Relaxed structures: MnFeCo

The amount of Au in MnFeCo was varied, by putting it in place of one Co atom in cells of 27 and 15 atoms. In each cell the atoms and the lattice relaxed.

MnFeCo (I4mm), spin-polarized, relaxed in PBEsol (VASP) (doubtful):
{"group": "I4mm", "cell": {"a": 2.421, "c": 10.398}, "sites": [["Co", "2a", 0, 0, 0.3347], ["Fe", "2a", 0, 0, 0.6659], ["Mn", "2a", 0, 0, 0.9994]]}

Au substituting for Co in MnFeCo (I4mm), 11.1% Au, spin-polarized, relaxed in PBEsol (VASP) (doubtful):
{"group": "I4mm", "cell": {"a": 7.336, "c": 10.52}, "sites": [["Au", "2a", 0, 0, 0.3331], ["Co", "8c", 0.1669, 0.1669, 0.835], ["Co", "8d", 0, 0.3416, 0.335], ["Fe", "2a", 0, 0, 0.6659], ["Fe", "8c", 0.1711, 0.1711, 0.1613], ["Fe", "8d", 0, 0.3351, 0.6661], ["Mn", "2a", 0, 0, 0.9979], ["Mn", "8c", 0.1731, 0.1731, 0.505], ["Mn", "8d", 0, 0.3331, 0.9983]]}
